Relaxed structures from a DFT study of Ag on W's site in WSe2 (P63/mmc)

They can include metastable forms and reference structures, such as a clean host or a free molecule. Learned potentials proposed many of the starting structures, and made any amorphous part.

A periodic cell (76 Se and 38 W atoms), relaxed in r2SCAN+rVV10:
114
Lattice="-11.5501 -8.5737 0 -13.2001 5.7158 0 -6.6001 0 -13.1509" pbc="T T T"
Se -16.499 -7.622 -11.527
Se -24.749 -4.764 -11.527
Se -21.449 -4.764 -11.527
Se -18.149 -4.764 -11.527
Se -14.849 -4.764 -11.527
Se -26.399 -1.906 -11.527
Se -23.099 -1.906 -11.527
Se -19.799 -1.906 -11.527
Se -16.499 -1.906 -11.527
Se -13.2 -1.906 -11.527
Se -9.9 -1.906 -11.527
Se -24.75 0.952 -11.527
Se -21.45 0.952 -11.527
Se -18.15 0.952 -11.527
Se -14.849 0.952 -11.527
Se -11.549 0.952 -11.527
Se -8.249 0.952 -11.527
Se -19.8 3.81 -11.527
Se -16.499 3.81 -11.527
W -18.15 -6.669 -9.863
W -14.85 -6.669 -9.863
W -26.4 -3.811 -9.863
W -23.099 -3.811 -9.863
W -19.8 -3.812 -9.863
W -16.5 -3.811 -9.863
W -13.2 -3.811 -9.863
W -24.75 -0.953 -9.863
W -21.45 -0.954 -9.863
W -18.15 -0.954 -9.863
W -14.85 -0.954 -9.863
W -11.55 -0.954 -9.863
W -8.25 -0.954 -9.863
W -23.1 1.904 -9.863
W -19.8 1.904 -9.863
W -16.5 1.904 -9.863
W -13.2 1.905 -9.863
W -9.899 1.904 -9.863
W -18.15 4.762 -9.863
Se -16.499 -7.622 -8.2
Se -21.449 -4.764 -8.2
Se -18.149 -4.764 -8.2
Se -14.849 -4.764 -8.2
Se -11.549 -4.764 -8.2
Se -26.399 -1.906 -8.2
Se -23.099 -1.906 -8.2
Se -19.799 -1.906 -8.2
Se -16.499 -1.906 -8.2
Se -13.199 -1.906 -8.2
Se -9.899 -1.906 -8.2
Se -21.449 0.952 -8.2
Se -18.149 0.952 -8.2
Se -14.849 0.952 -8.2
Se -11.549 0.952 -8.2
Se -8.249 0.952 -8.2
Se -19.799 3.81 -8.2
Se -16.499 3.81 -8.2
Se -13.199 3.81 -8.2
Se -18.151 -6.668 -4.951
Se -14.851 -6.668 -4.951
Se -11.551 -6.668 -4.951
Se -23.101 -3.81 -4.951
Se -19.801 -3.81 -4.951
Se -16.501 -3.81 -4.951
Se -13.201 -3.81 -4.951
Se -9.901 -3.81 -4.951
Se -21.451 -0.952 -4.951
Se -18.151 -0.952 -4.951
Se -14.851 -0.952 -4.951
Se -11.551 -0.952 -4.951
Se -8.251 -0.952 -4.951
Se -4.951 -0.952 -4.951
Se -19.801 1.906 -4.951
Se -16.501 1.906 -4.951
Se -13.201 1.906 -4.951
Se -9.901 1.906 -4.951
Se -14.851 4.764 -4.951
W -13.201 -7.62 -3.288
W -21.451 -4.762 -3.288
W -18.151 -4.763 -3.288
W -14.851 -4.762 -3.288
W -11.551 -4.762 -3.288
W -8.25 -4.762 -3.288
W -23.101 -1.904 -3.288
W -19.8 -1.904 -3.288
W -16.501 -1.904 -3.288
W -13.201 -1.904 -3.288
W -9.901 -1.904 -3.288
W -6.601 -1.904 -3.288
W -18.151 0.954 -3.288
W -14.851 0.954 -3.288
W -11.551 0.954 -3.288
W -8.251 0.954 -3.288
W -4.951 0.953 -3.288
W -16.501 3.811 -3.288
W -13.201 3.811 -3.288
Se -14.851 -6.668 -1.624
Se -11.551 -6.668 -1.624
Se -23.101 -3.81 -1.624
Se -19.801 -3.81 -1.624
Se -16.501 -3.81 -1.624
Se -13.201 -3.81 -1.624
Se -9.901 -3.81 -1.624
Se -6.601 -3.81 -1.624
Se -21.451 -0.952 -1.624
Se -18.151 -0.952 -1.624
Se -14.851 -0.952 -1.624
Se -11.551 -0.952 -1.624
Se -8.251 -0.952 -1.624
Se -4.951 -0.952 -1.624
Se -16.501 1.906 -1.624
Se -13.201 1.906 -1.624
Se -9.901 1.906 -1.624
Se -6.601 1.906 -1.624
Se -14.851 4.764 -1.624

A periodic cell (1 Ag, 76 Se and 37 W atoms, charge -1), relaxed in r2SCAN+rVV10:
114
Lattice="-11.5501 -8.5737 0 -13.2001 5.7158 0 -6.6001 0 -13.1509" pbc="T T T"
Se -18.165 -4.472 -11.652
Se -29.47 -2.056 -11.649
Se -24.714 -4.781 -11.523
Se -21.422 -4.783 -11.489
Se -14.905 -4.793 -11.499
Se -26.31 -1.939 -11.536
Se -23.072 -1.917 -11.519
Se -13.212 -1.924 -11.524
Se -9.931 -1.927 -11.511
Se -19.817 -1.828 -11.522
Se -16.484 -1.809 -11.54
Se -24.77 0.939 -11.527
Se -11.571 0.934 -11.511
Se -21.468 0.977 -11.517
Se -18.165 0.99 -11.522
Se -14.839 0.959 -11.526
Se -19.809 3.833 -11.491
Se -16.448 3.768 -11.525
Se -8.269 0.933 -11.445
Ag -17.879 -6.5 -10.028
W -14.794 -6.782 -9.884
W -26.353 -3.833 -9.857
W -13.224 -3.831 -9.866
W -19.826 -3.714 -9.854
W -16.567 -3.697 -9.883
W -24.716 -0.962 -9.857
W -18.145 -0.902 -9.856
W -14.837 -0.932 -9.856
W -23.136 1.89 -9.85
W -16.486 1.892 -9.852
W -18.091 4.689 -9.854
W -23.082 -3.822 -9.846
W -11.578 -0.975 -9.844
W -8.308 -0.985 -9.818
W -21.458 -0.916 -9.849
W -19.816 1.923 -9.845
W -13.206 1.898 -9.849
W -9.945 1.864 -9.817
Se -14.924 -4.805 -8.26
Se -16.341 -7.729 -8.15
Se -21.42 -4.765 -8.192
Se -11.585 -4.779 -8.188
Se -18.161 -4.563 -8.152
Se -26.342 -1.928 -8.192
Se -23.082 -1.911 -8.182
Se -13.225 -1.939 -8.187
Se -9.949 -1.946 -8.169
Se -19.809 -1.836 -8.185
Se -16.49 -1.841 -8.187
Se -11.597 0.926 -8.168
Se -21.471 0.974 -8.178
Se -18.159 0.982 -8.18
Se -14.845 0.952 -8.179
Se -19.792 3.829 -8.19
Se -16.45 3.775 -8.185
Se -13.173 3.797 -8.178
Se -8.343 0.891 -8.148
Se -18.146 -6.668 -4.956
Se -19.8 -3.808 -4.95
Se -16.497 -3.81 -4.953
Se -8.247 -0.954 -4.952
Se -9.899 1.907 -4.953
Se -14.844 -6.669 -4.949
Se -11.547 -6.667 -4.937
Se -23.099 -3.808 -4.944
Se -13.199 -3.813 -4.946
Se -9.901 -3.811 -4.943
Se -21.451 -0.953 -4.943
Se -18.149 -0.952 -4.947
Se -14.848 -0.951 -4.947
Se -11.548 -0.952 -4.948
Se -4.947 -0.954 -4.948
Se -19.799 1.907 -4.946
Se -16.499 1.908 -4.944
Se -13.199 1.908 -4.946
Se -14.849 4.767 -4.944
W -13.199 -7.619 -3.276
W -21.449 -4.764 -3.282
W -18.148 -4.762 -3.289
W -14.85 -4.764 -3.283
W -11.55 -4.761 -3.274
W -8.248 -4.762 -3.282
W -23.097 -1.905 -3.273
W -19.798 -1.905 -3.282
W -16.498 -1.906 -3.284
W -13.199 -1.905 -3.283
W -9.897 -1.903 -3.283
W -6.598 -1.904 -3.281
W -18.149 0.954 -3.281
W -14.849 0.954 -3.282
W -11.548 0.954 -3.284
W -8.248 0.953 -3.29
W -4.946 0.953 -3.286
W -16.499 3.813 -3.279
W -13.2 3.812 -3.281
Se -14.85 -6.668 -1.614
Se -11.548 -6.667 -1.606
Se -23.098 -3.815 -1.615
Se -19.797 -3.812 -1.62
Se -16.5 -3.811 -1.62
Se -13.205 -3.808 -1.617
Se -9.895 -3.806 -1.615
Se -6.599 -3.81 -1.616
Se -21.443 -0.951 -1.614
Se -18.147 -0.953 -1.619
Se -14.849 -0.952 -1.619
Se -11.549 -0.951 -1.619
Se -8.247 -0.948 -1.62
Se -4.948 -0.949 -1.616
Se -16.499 1.906 -1.617
Se -13.198 1.906 -1.617
Se -9.896 1.904 -1.621
Se -6.598 1.907 -1.625
Se -14.849 4.765 -1.612

A periodic cell (1 Ag, 76 Se and 37 W atoms, charge +1, atomic moments summing to 1.6 μB), relaxed in r2SCAN+rVV10:
114
Lattice="-11.5501 -8.5737 0 -13.2001 5.7158 0 -6.6001 0 -13.1509" pbc="T T T"
Se -16.362 -7.715 -11.574
Se -18.157 -4.562 -11.583
Se -16.49 -1.832 -11.552
Se -24.725 -4.771 -11.54
Se -21.418 -4.778 -11.512
Se -14.886 -4.781 -11.504
Se -26.341 -1.929 -11.548
Se -23.084 -1.912 -11.536
Se -13.215 -1.923 -11.538
Se -9.944 -1.941 -11.543
Se -19.807 -1.832 -11.547
Se -24.77 0.941 -11.54
Se -11.594 0.933 -11.544
Se -8.339 0.894 -11.544
Se -21.465 0.968 -11.539
Se -18.159 0.982 -11.538
Se -14.85 0.957 -11.538
Se -19.806 3.827 -11.521
Se -16.453 3.783 -11.55
W -14.778 -6.742 -9.867
Ag -17.898 -6.497 -9.862
W -26.368 -3.824 -9.868
W -23.084 -3.819 -9.868
W -13.213 -3.823 -9.868
W -19.813 -3.704 -9.866
W -16.524 -3.697 -9.866
W -24.73 -0.958 -9.868
W -11.577 -0.968 -9.869
W -8.316 -0.992 -9.871
W -21.456 -0.927 -9.868
W -18.145 -0.912 -9.867
W -14.844 -0.939 -9.868
W -9.951 1.844 -9.868
W -23.128 1.886 -9.868
W -19.816 1.918 -9.868
W -16.495 1.906 -9.868
W -13.212 1.906 -9.868
W -18.091 4.691 -9.868
Se -16.36 -7.715 -8.16
Se -21.419 -4.778 -8.223
Se -14.885 -4.781 -8.23
Se -11.569 -4.775 -8.196
Se -26.339 -1.929 -8.187
Se -23.084 -1.912 -8.2
Se -13.215 -1.923 -8.198
Se -9.942 -1.94 -8.195
Se -19.808 -1.83 -8.188
Se -16.489 -1.831 -8.183
Se -11.594 0.933 -8.193
Se -8.334 0.897 -8.199
Se -21.466 0.969 -8.197
Se -18.159 0.983 -8.198
Se -14.85 0.957 -8.198
Se -19.807 3.827 -8.216
Se -16.453 3.783 -8.186
Se -13.175 3.803 -8.196
Se -18.157 -4.554 -8.143
Se -18.148 -6.667 -4.961
Se -14.845 -6.669 -4.954
Se -23.098 -3.808 -4.952
Se -19.8 -3.807 -4.954
Se -16.497 -3.808 -4.955
Se -13.199 -3.811 -4.953
Se -9.9 -3.81 -4.952
Se -21.45 -0.951 -4.951
Se -18.149 -0.95 -4.953
Se -14.848 -0.951 -4.953
Se -11.549 -0.951 -4.955
Se -8.249 -0.952 -4.957
Se -4.949 -0.953 -4.953
Se -19.8 1.907 -4.953
Se -16.5 1.907 -4.952
Se -13.199 1.908 -4.954
Se -9.9 1.907 -4.958
Se -14.849 4.766 -4.951
Se -11.548 -6.668 -4.948
W -13.199 -7.62 -3.285
W -21.449 -4.763 -3.291
W -18.148 -4.762 -3.295
W -14.849 -4.763 -3.29
W -11.549 -4.762 -3.287
W -8.249 -4.762 -3.29
W -23.098 -1.904 -3.286
W -19.799 -1.904 -3.29
W -16.498 -1.904 -3.29
W -13.199 -1.904 -3.291
W -9.898 -1.903 -3.292
W -6.6 -1.904 -3.29
W -18.15 0.955 -3.29
W -14.849 0.954 -3.29
W -11.548 0.955 -3.292
W -8.249 0.954 -3.296
W -4.948 0.954 -3.293
W -16.498 3.812 -3.289
W -13.2 3.812 -3.29
Se -14.851 -6.668 -1.625
Se -11.549 -6.667 -1.62
Se -23.098 -3.812 -1.627
Se -19.798 -3.811 -1.63
Se -16.499 -3.811 -1.629
Se -13.201 -3.808 -1.627
Se -9.898 -3.806 -1.626
Se -6.6 -3.809 -1.626
Se -21.447 -0.951 -1.625
Se -18.148 -0.952 -1.628
Se -14.849 -0.951 -1.628
Se -11.549 -0.95 -1.629
Se -8.249 -0.949 -1.629
Se -4.949 -0.95 -1.628
Se -16.499 1.906 -1.627
Se -13.199 1.907 -1.628
Se -9.898 1.905 -1.63
Se -6.599 1.907 -1.632
Se -14.849 4.763 -1.624

A periodic cell (1 Ag, 76 Se and 37 W atoms, charge -2, atomic moments summing to 0.8 μB), relaxed in r2SCAN+rVV10:
114
Lattice="-11.5501 -8.5737 0 -13.2001 5.7158 0 -6.6001 0 -13.1509" pbc="T T T"
Se -29.512 -2.07 -11.616
Se -9.95 -1.936 -11.558
Se -8.332 0.901 -11.57
Se -16.424 3.743 -11.559
Se -24.719 -4.782 -11.542
Se -21.436 -4.756 -11.53
Se -14.93 -4.807 -11.476
Se -18.198 -4.601 -11.528
Se -26.346 -1.935 -11.533
Se -23.085 -1.904 -11.542
Se -16.5 -1.851 -11.535
Se -13.226 -1.94 -11.536
Se -19.819 -1.826 -11.549
Se -24.787 0.939 -11.538
Se -14.834 0.938 -11.544
Se -11.578 0.93 -11.548
Se -21.472 0.986 -11.546
Se -18.156 0.979 -11.541
Se -19.799 3.841 -11.521
W -14.802 -6.779 -9.852
W -26.357 -3.848 -9.871
W -23.087 -3.813 -9.874
W -13.233 -3.836 -9.864
W -19.858 -3.684 -9.855
W -24.722 -0.96 -9.871
W -11.576 -0.979 -9.878
W -8.327 -0.977 -9.897
W -21.458 -0.902 -9.876
W -18.157 -0.905 -9.866
W -14.843 -0.943 -9.868
W -23.141 1.9 -9.876
W -19.813 1.925 -9.879
W -16.473 1.88 -9.872
W -13.199 1.888 -9.873
W -9.947 1.901 -9.896
W -18.038 4.662 -9.881
Ag -17.802 -6.515 -9.771
W -16.576 -3.712 -9.848
Se -8.273 0.93 -8.256
Se -21.444 -4.774 -8.222
Se -14.914 -4.802 -8.231
Se -11.576 -4.775 -8.203
Se -26.323 -1.941 -8.2
Se -23.079 -1.904 -8.206
Se -13.217 -1.931 -8.203
Se -9.935 -1.924 -8.206
Se -19.83 -1.808 -8.187
Se -16.497 -1.831 -8.188
Se -14.831 0.943 -8.197
Se -11.557 0.933 -8.212
Se -21.47 0.99 -8.209
Se -18.162 0.988 -8.204
Se -16.43 3.746 -8.186
Se -19.808 3.848 -8.249
Se -13.165 3.791 -8.202
Se -16.288 -7.792 -8.109
Se -18.209 -4.496 -8.088
Se -18.147 -6.667 -4.967
Se -14.844 -6.668 -4.957
Se -23.1 -3.807 -4.955
Se -19.805 -3.807 -4.959
Se -16.497 -3.809 -4.961
Se -13.199 -3.813 -4.954
Se -9.902 -3.812 -4.953
Se -21.454 -0.952 -4.952
Se -18.152 -0.953 -4.957
Se -14.848 -0.953 -4.956
Se -11.549 -0.953 -4.959
Se -8.249 -0.953 -4.964
Se -4.949 -0.956 -4.957
Se -19.802 1.906 -4.956
Se -16.5 1.906 -4.955
Se -13.199 1.907 -4.957
Se -9.898 1.907 -4.964
Se -14.85 4.767 -4.954
Se -11.548 -6.669 -4.947
W -13.201 -7.621 -3.283
W -21.451 -4.763 -3.29
W -18.15 -4.76 -3.3
W -14.85 -4.763 -3.29
W -11.55 -4.762 -3.284
W -8.252 -4.763 -3.289
W -23.098 -1.906 -3.282
W -19.802 -1.904 -3.29
W -16.5 -1.906 -3.293
W -13.199 -1.906 -3.291
W -9.898 -1.905 -3.293
W -6.601 -1.905 -3.291
W -18.151 0.953 -3.291
W -14.849 0.953 -3.292
W -11.548 0.953 -3.295
W -8.249 0.953 -3.3
W -4.946 0.954 -3.297
W -16.499 3.811 -3.29
W -13.2 3.812 -3.292
Se -14.852 -6.668 -1.621
Se -11.55 -6.668 -1.615
Se -23.1 -3.814 -1.621
Se -19.799 -3.811 -1.628
Se -16.502 -3.811 -1.628
Se -13.201 -3.809 -1.621
Se -9.9 -3.807 -1.62
Se -6.602 -3.81 -1.625
Se -21.448 -0.952 -1.619
Se -18.15 -0.953 -1.627
Se -14.85 -0.952 -1.628
Se -11.548 -0.951 -1.628
Se -8.249 -0.949 -1.63
Se -4.95 -0.95 -1.627
Se -16.5 1.905 -1.627
Se -13.198 1.906 -1.627
Se -9.897 1.903 -1.631
Se -6.599 1.907 -1.635
Se -14.85 4.763 -1.62

A periodic cell (1 Ag, 76 Se and 37 W atoms, atomic moments summing to 0.8 μB), relaxed in r2SCAN+rVV10:
114
Lattice="-11.5501 -8.5737 0 -13.2001 5.7158 0 -6.6001 0 -13.1509" pbc="T T T"
Se -18.166 -4.488 -11.642
Se -29.488 -2.049 -11.637
Se -16.486 -1.805 -11.553
Se -24.724 -4.783 -11.518
Se -21.435 -4.79 -11.484
Se -14.883 -4.78 -11.523
Se -26.31 -1.944 -11.55
Se -23.08 -1.919 -11.514
Se -13.208 -1.915 -11.522
Se -9.925 -1.921 -11.499
Se -19.815 -1.838 -11.531
Se -24.763 0.941 -11.527
Se -11.566 0.937 -11.5
Se -21.47 0.967 -11.514
Se -18.169 0.985 -11.517
Se -14.845 0.957 -11.52
Se -19.823 3.824 -11.487
Se -16.458 3.774 -11.534
Se -8.244 0.948 -11.407
Ag -17.795 -6.449 -10.008
W -14.775 -6.766 -9.904
W -26.369 -3.828 -9.857
W -13.219 -3.826 -9.869
W -19.85 -3.711 -9.851
W -16.545 -3.689 -9.903
W -24.731 -0.962 -9.856
W -18.147 -0.915 -9.857
W -14.846 -0.941 -9.854
W -18.104 4.663 -9.851
W -23.092 -3.824 -9.841
W -11.579 -0.973 -9.836
W -8.302 -0.987 -9.799
W -21.457 -0.93 -9.846
W -23.134 1.885 -9.846
W -19.823 1.915 -9.839
W -16.494 1.899 -9.849
W -13.213 1.897 -9.844
W -9.946 1.866 -9.797
Se -14.914 -4.8 -8.267
Se -16.405 -7.71 -8.214
Se -21.437 -4.761 -8.177
Se -11.586 -4.779 -8.186
Se -18.174 -4.618 -8.204
Se -9.953 -1.952 -8.161
Se -26.36 -1.927 -8.186
Se -23.093 -1.91 -8.181
Se -16.498 -1.857 -8.182
Se -13.227 -1.939 -8.184
Se -19.807 -1.84 -8.174
Se -14.855 0.948 -8.178
Se -11.607 0.926 -8.157
Se -21.475 0.962 -8.173
Se -18.16 0.972 -8.181
Se -19.798 3.81 -8.173
Se -16.454 3.778 -8.174
Se -13.188 3.798 -8.176
Se -8.36 0.882 -8.12
Se -18.148 -6.67 -4.952
Se -16.499 -3.811 -4.951
Se -9.901 1.905 -4.95
Se -14.847 -6.671 -4.948
Se -11.548 -6.668 -4.939
Se -23.101 -3.809 -4.944
Se -19.8 -3.81 -4.948
Se -13.2 -3.813 -4.946
Se -9.901 -3.812 -4.943
Se -21.451 -0.953 -4.943
Se -18.149 -0.951 -4.946
Se -14.849 -0.952 -4.947
Se -11.549 -0.952 -4.947
Se -8.249 -0.954 -4.949
Se -4.948 -0.953 -4.945
Se -19.8 1.906 -4.945
Se -16.5 1.907 -4.944
Se -13.201 1.907 -4.945
Se -14.85 4.766 -4.943
W -13.2 -7.62 -3.277
W -21.45 -4.765 -3.283
W -18.149 -4.764 -3.287
W -14.851 -4.765 -3.285
W -11.551 -4.762 -3.277
W -8.249 -4.763 -3.282
W -23.099 -1.905 -3.276
W -19.798 -1.905 -3.283
W -16.499 -1.907 -3.284
W -13.2 -1.905 -3.284
W -9.898 -1.904 -3.283
W -6.599 -1.905 -3.281
W -18.149 0.954 -3.281
W -14.85 0.953 -3.282
W -11.55 0.954 -3.283
W -8.25 0.953 -3.288
W -4.948 0.953 -3.284
W -16.499 3.812 -3.279
W -13.202 3.811 -3.281
Se -14.851 -6.669 -1.615
Se -11.549 -6.667 -1.609
Se -23.1 -3.816 -1.619
Se -19.798 -3.812 -1.621
Se -16.5 -3.812 -1.621
Se -13.206 -3.809 -1.62
Se -9.897 -3.807 -1.618
Se -6.6 -3.81 -1.617
Se -21.445 -0.952 -1.617
Se -18.147 -0.953 -1.62
Se -14.85 -0.953 -1.62
Se -11.55 -0.952 -1.62
Se -4.949 -0.95 -1.617
Se -8.249 -0.949 -1.621
Se -16.5 1.906 -1.617
Se -13.2 1.906 -1.617
Se -9.898 1.904 -1.621
Se -6.6 1.905 -1.623
Se -14.85 4.765 -1.613

A periodic cell (1 Ag, 76 Se and 37 W atoms, charge -4, atomic moments summing to 0.9 μB), relaxed in r2SCAN+rVV10:
114
Lattice="-11.5501 -8.5737 0 -13.2001 5.7158 0 -6.6001 0 -13.1509" pbc="T T T"
Se -16.369 -7.765 -11.577
Se -18.167 -4.534 -11.619
Se -16.433 3.75 -11.555
Se -24.706 -4.798 -11.528
Se -21.392 -4.813 -11.486
Se -14.896 -4.812 -11.497
Se -26.357 -1.957 -11.533
Se -13.223 -1.955 -11.525
Se -9.958 -1.966 -11.55
Se -23.079 -1.937 -11.527
Se -16.495 -1.854 -11.543
Se -19.814 -1.828 -11.547
Se -8.343 0.847 -11.531
Se -24.775 0.906 -11.528
Se -14.837 0.931 -11.53
Se -11.589 0.896 -11.543
Se -21.467 0.963 -11.526
Se -18.15 0.971 -11.528
Se -19.801 3.821 -11.494
W -14.787 -6.746 -9.862
Ag -18.016 -6.473 -9.874
W -26.361 -3.863 -9.861
W -13.225 -3.861 -9.861
W -23.068 -3.841 -9.861
W -19.792 -3.682 -9.862
W -16.503 -3.712 -9.862
W -8.347 -1.059 -9.859
W -24.73 -0.999 -9.861
W -14.853 -0.957 -9.86
W -11.58 -1.001 -9.86
W -21.453 -0.931 -9.861
W -18.152 -0.921 -9.861
W -9.975 1.813 -9.859
W -23.147 1.879 -9.861
W -19.807 1.905 -9.86
W -16.468 1.887 -9.86
W -13.196 1.866 -9.859
W -18.043 4.646 -9.862
Se -16.374 -7.762 -8.152
Se -21.39 -4.812 -8.235
Se -14.897 -4.813 -8.227
Se -11.575 -4.81 -8.194
Se -26.358 -1.956 -8.19
Se -13.224 -1.956 -8.195
Se -9.959 -1.967 -8.17
Se -23.079 -1.936 -8.194
Se -16.496 -1.855 -8.179
Se -19.813 -1.83 -8.176
Se -8.345 0.846 -8.184
Se -14.839 0.931 -8.19
Se -11.589 0.896 -8.175
Se -21.467 0.963 -8.195
Se -18.15 0.971 -8.193
Se -19.799 3.821 -8.227
Se -16.434 3.751 -8.167
Se -13.157 3.776 -8.193
Se -18.166 -4.543 -8.111
Se -18.148 -6.667 -4.963
Se -14.847 -6.67 -4.958
Se -19.803 -3.807 -4.957
Se -16.498 -3.81 -4.959
Se -18.152 -0.953 -4.953
Se -11.55 -0.953 -4.954
Se -8.25 -0.952 -4.963
Se -4.948 -0.951 -4.961
Se -19.802 1.906 -4.953
Se -16.501 1.908 -4.951
Se -13.2 1.909 -4.951
Se -9.899 1.908 -4.961
Se -14.849 4.768 -4.951
Se -11.549 -6.667 -4.942
Se -23.099 -3.807 -4.95
Se -13.199 -3.813 -4.95
Se -9.902 -3.812 -4.948
Se -21.454 -0.953 -4.948
Se -14.848 -0.953 -4.949
W -13.203 -7.62 -3.278
W -21.452 -4.761 -3.282
W -18.149 -4.759 -3.293
W -14.851 -4.764 -3.284
W -11.551 -4.76 -3.275
W -8.251 -4.765 -3.284
W -23.098 -1.906 -3.274
W -19.804 -1.905 -3.283
W -16.501 -1.909 -3.287
W -13.198 -1.907 -3.283
W -9.898 -1.904 -3.287
W -6.599 -1.903 -3.286
W -18.15 0.954 -3.285
W -14.85 0.955 -3.285
W -11.549 0.954 -3.288
W -8.251 0.952 -3.296
W -4.945 0.953 -3.292
W -16.501 3.814 -3.285
W -13.199 3.813 -3.284
Se -14.852 -6.67 -1.611
Se -11.552 -6.668 -1.606
Se -23.099 -3.811 -1.608
Se -19.799 -3.811 -1.617
Se -16.501 -3.813 -1.618
Se -13.203 -3.809 -1.611
Se -9.899 -3.806 -1.612
Se -6.6 -3.808 -1.618
Se -21.45 -0.953 -1.607
Se -18.15 -0.953 -1.619
Se -14.852 -0.951 -1.621
Se -11.548 -0.951 -1.617
Se -8.248 -0.949 -1.623
Se -4.95 -0.949 -1.619
Se -16.5 1.908 -1.619
Se -13.198 1.906 -1.617
Se -9.897 1.903 -1.623
Se -6.6 1.907 -1.628
Se -14.852 4.765 -1.61

A periodic cell (1 Ag, 76 Se and 37 W atoms, charge -1), relaxed in r2SCAN+rVV10:
114
Lattice="-11.5501 -8.5737 0 -13.2001 5.7158 0 -6.6001 0 -13.1509" pbc="T T T"
Se -18.14 -4.568 -11.555
Se -29.475 -2.063 -11.641
Se -24.694 -4.776 -11.532
Se -21.397 -4.762 -11.5
Se -14.895 -4.797 -11.476
Se -26.315 -1.928 -11.536
Se -23.062 -1.912 -11.531
Se -13.197 -1.928 -11.528
Se -9.921 -1.93 -11.549
Se -19.786 -1.843 -11.521
Se -16.466 -1.831 -11.529
Se -24.757 0.944 -11.533
Se -11.559 0.938 -11.533
Se -8.286 0.919 -11.53
Se -21.453 0.974 -11.539
Se -18.138 0.981 -11.533
Se -14.816 0.954 -11.534
Se -19.784 3.822 -11.542
Se -16.413 3.759 -11.547
W -14.778 -6.779 -9.857
W -26.335 -3.831 -9.867
W -23.063 -3.817 -9.857
W -13.203 -3.827 -9.861
W -16.544 -3.697 -9.851
W -24.698 -0.954 -9.864
W -11.55 -0.97 -9.867
W -8.282 -0.983 -9.885
W -21.441 -0.912 -9.867
W -18.125 -0.901 -9.855
W -14.814 -0.93 -9.859
W -23.114 1.903 -9.87
W -19.797 1.928 -9.876
W -16.458 1.895 -9.864
W -13.183 1.9 -9.861
W -9.909 1.874 -9.87
W -18.069 4.676 -9.906
Ag -17.8 -6.476 -9.814
W -19.814 -3.708 -9.824
Se -21.414 -4.774 -8.199
Se -14.887 -4.796 -8.234
Se -11.55 -4.769 -8.197
Se -26.303 -1.93 -8.195
Se -23.06 -1.905 -8.194
Se -13.19 -1.925 -8.195
Se -9.907 -1.923 -8.198
Se -19.802 -1.805 -8.187
Se -16.466 -1.824 -8.178
Se -11.551 0.936 -8.197
Se -8.248 0.924 -8.244
Se -21.449 0.985 -8.203
Se -18.143 0.997 -8.197
Se -14.819 0.959 -8.188
Se -19.776 3.841 -8.237
Se -16.44 3.785 -8.2
Se -13.153 3.798 -8.19
Se -16.298 -7.74 -8.139
Se -18.161 -4.471 -8.063
Se -18.149 -6.667 -4.963
Se -14.847 -6.669 -4.954
Se -23.101 -3.809 -4.951
Se -19.806 -3.807 -4.955
Se -16.497 -3.809 -4.955
Se -13.201 -3.813 -4.952
Se -9.903 -3.811 -4.952
Se -21.454 -0.952 -4.95
Se -18.151 -0.952 -4.953
Se -14.85 -0.952 -4.953
Se -11.551 -0.953 -4.956
Se -8.25 -0.953 -4.96
Se -4.951 -0.955 -4.953
Se -19.802 1.907 -4.953
Se -16.501 1.907 -4.952
Se -13.202 1.907 -4.954
Se -9.9 1.906 -4.96
Se -14.852 4.766 -4.951
Se -11.55 -6.669 -4.945
W -13.201 -7.621 -3.282
W -21.453 -4.763 -3.289
W -18.15 -4.761 -3.296
W -14.851 -4.764 -3.288
W -11.551 -4.762 -3.284
W -8.252 -4.763 -3.289
W -23.099 -1.906 -3.281
W -19.802 -1.904 -3.288
W -16.5 -1.906 -3.29
W -13.201 -1.906 -3.29
W -9.9 -1.904 -3.292
W -6.602 -1.904 -3.289
W -18.151 0.954 -3.289
W -14.851 0.953 -3.289
W -11.55 0.953 -3.292
W -8.25 0.953 -3.297
W -4.949 0.954 -3.293
W -16.501 3.812 -3.287
W -13.202 3.811 -3.29
Se -14.852 -6.669 -1.62
Se -11.55 -6.667 -1.616
Se -23.102 -3.814 -1.621
Se -19.801 -3.811 -1.627
Se -16.502 -3.811 -1.626
Se -13.202 -3.809 -1.623
Se -9.9 -3.807 -1.622
Se -6.603 -3.811 -1.624
Se -21.448 -0.951 -1.62
Se -18.15 -0.952 -1.625
Se -14.851 -0.952 -1.626
Se -11.55 -0.952 -1.627
Se -8.251 -0.95 -1.628
Se -4.951 -0.95 -1.624
Se -16.501 1.906 -1.624
Se -13.2 1.906 -1.626
Se -9.899 1.903 -1.63
Se -6.601 1.907 -1.632
Se -14.851 4.764 -1.619
